Crystal record: Rb2Na4AsP (Pmm2)

Rb2Na4AsP was modelled from CsNa2P (Pmmn) by replacing Cs by Rb, then replacing 50% of the P by As in an ordered pattern.

How was it computed?
PBEsol: plane-wave DFT (VASP), gave the structure
HSE06: hybrid DFT (VASP), relaxed for itself
PET-MAD-S 1.6: machine-learned potential, relaxed for itself

Computing times, on virtual CPUs of a shared Intel Xeon server
Method | k-points | One run
PBEsol (VASP) | 5×4×4 | not given
r2SCAN (GPAW) | 5×4×4 | 2.6 min on 2 CPUs
HSE06 (VASP) | 3×3×3 | not given
HSE12s (VASP) | 3×3×3 | not given
PET-MAD-S 1.6 | n/a | under 1 s on 1 CPU
One run is the wall time to compute the 8-atom cell from scratch, at fixed geometry with those k-points, plus any analysis of its bands, orbitals and charges, which differs between methods. Semilocal runs correct the energies, forces and stresses of HSE06 (VASP) and HSE12s (VASP) for a coarse k-mesh, and a single run's time leaves them out.

The formation energy's elemental references include orthorhombic P. The HSE06 k-mesh is coarse, which can put its gap about 0.1 eV off.

What does the calculation predict?
Band gap (eV): PBEsol gives 0.09, HSE06 gives 0.66
Formation energy (eV/atom): PBEsol gives −0.314, HSE06 gives −0.368, PET-MAD-S 1.6 gives −0.451
Volume per atom (Å³): PBEsol gives 30.22, HSE06 gives 30.90, PET-MAD-S 1.6 gives 30.20
Bulk modulus (GPa): PBEsol gives 16, PET-MAD-S 1.6 gives 17
Harmonic-mean electron mass (m_e): HSE06 gives 0.128
Shear modulus (GPa): PBEsol gives 9, PET-MAD-S 1.6 gives 10

The PBEsol gap is so narrow that the bands may be crossed or inverted. HLE16 in the program VASP disagrees on the band gap, giving 1.13 eV.

What is known of its stability?
At 0 K, PBEsol finds no imaginary vibration at the zone centre.

Where are the atoms?
The crystal is orthorhombic (Pmm2). Its primitive cell in extended XYZ format, in Å:
8
Lattice="5.0007 0 0 0 6.659 0 0 0 7.2596" pbc="T T T"
Na 0 5.188 4.46
Na 2.5 4.843 2.84
Na 0 1.471 4.46
Na 2.5 1.816 2.84
As 0 3.33 2.108
P 2.5 0 5.122
Rb 0 0 0.46
Rb 2.5 3.33 6.749